Relaxed structures: BeCd3Te4

In BeCd3Te4, one Cd atom in 15 (site 1 of 2) was replaced by Cu, Ga or Au. All runs used one cell of 40 atoms, in which the atoms and the lattice relaxed.

Cu substituting for Cd (site 1 of 2) in BeCd3Te4 (I-42m), 1 in 15, spin-polarized, relaxed in r2SCAN:
{"group": "I-4", "cell": {"a": 14.074, "c": 12.536}, "sites": [["Be", "2b", 0, 0, 0.5], ["Be", "8g", 0.101, 0.2964, 0.9998], ["Cd", "2c", 0, 0.5, 0.25], ["Cd", "2d", 0, 0.5, 0.75], ["Cd", "8g", 0.0962, 0.8025, 0.7549], ["Cd", "8g", 0.0978, 0.3007, 0.5006], ["Cd", "8g", 0.1003, 0.8038, 0.2452], ["Cu", "2a", 0, 0, 0], ["Te", "8g", 0.034, 0.655, 0.1136], ["Te", "8g", 0.0447, 0.1348, 0.3847], ["Te", "8g", 0.0522, 0.1545, 0.8976], ["Te", "8g", 0.0682, 0.6459, 0.6167], ["Te", "8g", 0.237, 0.2555, 0.1161]]}

Cu substituting for Cd (site 1 of 2) in BeCd3Te4 (I-42m), 1 in 15, spin-polarized, relaxed in PBEsol:
{"group": "I-4", "cell": {"a": 13.909, "c": 12.424}, "sites": [["Be", "2b", 0, 0, 0.5], ["Be", "8g", 0.1007, 0.2957, 0.9991], ["Cd", "2c", 0, 0.5, 0.25], ["Cd", "2d", 0, 0.5, 0.75], ["Cd", "8g", 0.0958, 0.8023, 0.7546], ["Cd", "8g", 0.0978, 0.301, 0.5006], ["Cd", "8g", 0.1009, 0.8039, 0.2458], ["Cu", "2a", 0, 0, 0], ["Te", "8g", 0.0338, 0.6554, 0.1136], ["Te", "8g", 0.0447, 0.1349, 0.3849], ["Te", "8g", 0.0519, 0.1534, 0.8974], ["Te", "8g", 0.0684, 0.6457, 0.6164], ["Te", "8g", 0.2367, 0.2551, 0.1158]]}

Ga substituting for Cd (site 1 of 2) in BeCd3Te4 (I-42m), 1 in 15, spin-polarized, relaxed in r2SCAN:
{"group": "I-4", "cell": {"a": 14.182, "c": 12.561}, "sites": [["Be", "2b", 0, 0, 0.5], ["Be", "8g", 0.1002, 0.3007, 0.0004], ["Cd", "2c", 0, 0.5, 0.25], ["Cd", "2d", 0, 0.5, 0.75], ["Cd", "8g", 0.0997, 0.8002, 0.2495], ["Cd", "8g", 0.1, 0.8002, 0.7504], ["Cd", "8g", 0.1001, 0.2997, 0.5005], ["Ga", "2a", 0, 0, 0], ["Te", "8g", 0.035, 0.6549, 0.1142], ["Te", "8g", 0.0449, 0.1347, 0.3856], ["Te", "8g", 0.0551, 0.1652, 0.8867], ["Te", "8g", 0.0652, 0.6451, 0.6146], ["Te", "8g", 0.2347, 0.2555, 0.1147]]}

Ga substituting for Cd (site 1 of 2) in BeCd3Te4 (I-42m), 1 in 15, spin-polarized, relaxed in PBEsol (doubtful):
{"group": "I-4", "cell": {"a": 14.029, "c": 12.447}, "sites": [["Be", "2b", 0, 0, 0.5], ["Be", "8g", 0.1002, 0.2997, 0.001], ["Cd", "2c", 0, 0.5, 0.25], ["Cd", "2d", 0, 0.5, 0.75], ["Cd", "8g", 0.099, 0.3001, 0.5012], ["Cd", "8g", 0.0994, 0.7998, 0.2494], ["Cd", "8g", 0.1003, 0.8007, 0.7502], ["Ga", "2a", 0, 0, 0], ["Te", "8g", 0.0349, 0.6547, 0.1137], ["Te", "8g", 0.0447, 0.1348, 0.386], ["Te", "8g", 0.0547, 0.1638, 0.8874], ["Te", "8g", 0.0667, 0.6448, 0.6151], ["Te", "8g", 0.2352, 0.2553, 0.1146]]}

Au substituting for Cd (site 1 of 2) in BeCd3Te4 (I-42m), 1 in 15, spin-polarized, relaxed in r2SCAN:
{"group": "I-4", "cell": {"a": 14.18, "c": 12.453}, "sites": [["Au", "2a", 0, 0, 0], ["Be", "2b", 0, 0, 0.5], ["Be", "8g", 0.1019, 0.3016, 0.0012], ["Cd", "2c", 0, 0.5, 0.25], ["Cd", "2d", 0, 0.5, 0.75], ["Cd", "8g", 0.0978, 0.8018, 0.7555], ["Cd", "8g", 0.099, 0.803, 0.2444], ["Cd", "8g", 0.0994, 0.2989, 0.4996], ["Te", "8g", 0.0346, 0.6541, 0.1135], ["Te", "8g", 0.0449, 0.1338, 0.3836], ["Te", "8g", 0.0547, 0.1629, 0.8959], ["Te", "8g", 0.0651, 0.6468, 0.6166], ["Te", "8g", 0.2367, 0.2572, 0.1166]]}

Au substituting for Cd (site 1 of 2) in BeCd3Te4 (I-42m), 1 in 15, spin-polarized, relaxed in PBEsol:
{"group": "I-4", "cell": {"a": 13.992, "c": 12.389}, "sites": [["Au", "2a", 0, 0, 0], ["Be", "2b", 0, 0, 0.5], ["Be", "8g", 0.101, 0.3, 0], ["Cd", "2c", 0, 0.5, 0.25], ["Cd", "2d", 0, 0.5, 0.75], ["Cd", "8g", 0.0975, 0.8015, 0.7539], ["Cd", "8g", 0.0995, 0.2996, 0.4998], ["Cd", "8g", 0.1004, 0.8028, 0.2464], ["Te", "8g", 0.0345, 0.6549, 0.1139], ["Te", "8g", 0.0447, 0.1343, 0.3844], ["Te", "8g", 0.0544, 0.1617, 0.8935], ["Te", "8g", 0.0655, 0.6462, 0.6158], ["Te", "8g", 0.2357, 0.2558, 0.1155]]}
